Relaxed structures: HfSnSe4

In HfSnSe4 at 1 GPa, every Se atom was replaced by S or Te. Each began in the structure of HfSnSe4, and the atoms and the lattice relaxed at 1 GPa within its symmetry.

HfSnSe4 (P4/mmm), at 1 GPa, relaxed in PBE (VASP):
{"group": "P4/mmm", "cell": {"a": 4.619, "c": 6.98}, "sites": [["Hf", "1d", 0.5, 0.5, 0.5], ["Se", "4i", 0, 0.5, 0.2732], ["Sn", "1a", 0, 0, 0]]}

HfSnS4 (P4/mmm), at 1 GPa, relaxed in PBE (VASP):
{"group": "P4/mmm", "cell": {"a": 4.434, "c": 6.409}, "sites": [["Hf", "1d", 0.5, 0.5, 0.5], ["S", "4i", 0, 0.5, 0.2687], ["Sn", "1a", 0, 0, 0]]}

HfSnTe4 (P4/mmm), at 1 GPa, relaxed in PBE (VASP):
{"group": "P4/mmm", "cell": {"a": 4.961, "c": 7.638}, "sites": [["Hf", "1d", 0.5, 0.5, 0.5], ["Sn", "1a", 0, 0, 0], ["Te", "4i", 0, 0.5, 0.274]]}
